Relaxed structures: PbHgO2

In PbHgO2, every Hg atom was replaced by Mg, Ca, Cu or Zn. Each began in the structure of PbHgO2, and the atoms and the lattice relaxed within its symmetry.

PbHgO2 (Pmma), unstable to distortion according to a learned potential, relaxed in PBE (Quantum ESPRESSO) (doubtful):
{"group": "Pmma", "cell": {"a": 4.879, "b": 5.021, "c": 5.553}, "sites": [["Hg", "2f", 0.25, 0.5, 0.2347], ["O", "2e", 0.25, 0, 0.3362], ["O", "2f", 0.25, 0.5, 0.7825], ["Pb", "2e", 0.25, 0, 0.748]]}
